Relaxed structures: MoSbBi

Biaxial strain was applied to MoSbBi in the (001) plane. Positive strain is tensile. Indices refer to the conventional cell of the ordered crystal (I4/mmm). The atoms and the rest of the lattice relaxed, so that the only stress is the imposed one.

MoSbBi (I4/mmm), relaxed in r2SCAN+D3(BJ):
{"group": "I4/mmm", "cell": {"a": 3.231, "c": 28.861}, "sites": [["Bi", "4e", 0, 0, 0.0527], ["Mo", "4e", 0, 0, 0.2268], ["Sb", "4e", 0, 0, 0.3358]]}

MoSbBi (I4/mmm), +0.5% biaxial strain in the (001) plane, relaxed in r2SCAN+D3(BJ):
{"group": "I4/mmm", "cell": {"a": 3.247, "c": 28.673}, "sites": [["Bi", "4e", 0, 0, 0.0531], ["Mo", "4e", 0, 0, 0.2268], ["Sb", "4e", 0, 0, 0.3356]]}

MoSbBi (I4/mmm), +0.5% biaxial strain in the (001) plane, relaxed in rVV10:
{"group": "I4/mmm", "cell": {"a": 3.309, "c": 29.111}, "sites": [["Bi", "4e", 0, 0, 0.0535], ["Mo", "4e", 0, 0, 0.2268], ["Sb", "4e", 0, 0, 0.3357]]}

MoSbBi (I4/mmm), +1% biaxial strain in the (001) plane, relaxed in r2SCAN+D3(BJ):
{"group": "I4/mmm", "cell": {"a": 3.263, "c": 28.469}, "sites": [["Bi", "4e", 0, 0, 0.0534], ["Mo", "4e", 0, 0, 0.2267], ["Sb", "4e", 0, 0, 0.3355]]}

MoSbBi (I4/mmm), +1% biaxial strain in the (001) plane, relaxed in rVV10:
{"group": "I4/mmm", "cell": {"a": 3.325, "c": 28.906}, "sites": [["Bi", "4e", 0, 0, 0.0538], ["Mo", "4e", 0, 0, 0.2267], ["Sb", "4e", 0, 0, 0.3356]]}

MoSbBi (I4/mmm), +1.5% biaxial strain in the (001) plane, relaxed in r2SCAN+D3(BJ):
{"group": "I4/mmm", "cell": {"a": 3.279, "c": 28.282}, "sites": [["Bi", "4e", 0, 0, 0.0537], ["Mo", "4e", 0, 0, 0.2267], ["Sb", "4e", 0, 0, 0.3354]]}

MoSbBi (I4/mmm), +1.5% biaxial strain in the (001) plane, relaxed in rVV10:
{"group": "I4/mmm", "cell": {"a": 3.342, "c": 28.715}, "sites": [["Bi", "4e", 0, 0, 0.054], ["Mo", "4e", 0, 0, 0.2267], ["Sb", "4e", 0, 0, 0.3355]]}

MoSbBi (I4/mmm), +1.5% biaxial strain in the (001) plane, other dimensions held, relaxed in r2SCAN+D3(BJ):
{"group": "I4/mmm", "cell": {"a": 3.279, "c": 28.861}, "sites": [["Bi", "4e", 0, 0, 0.0528], ["Mo", "4e", 0, 0, 0.2272], ["Sb", "4e", 0, 0, 0.3342]]}

MoSbBi (I4/mmm), +1.5% biaxial strain in the (001) plane, other dimensions held, relaxed in rVV10:
{"group": "I4/mmm", "cell": {"a": 3.342, "c": 29.299}, "sites": [["Bi", "4e", 0, 0, 0.0532], ["Mo", "4e", 0, 0, 0.2272], ["Sb", "4e", 0, 0, 0.3343]]}
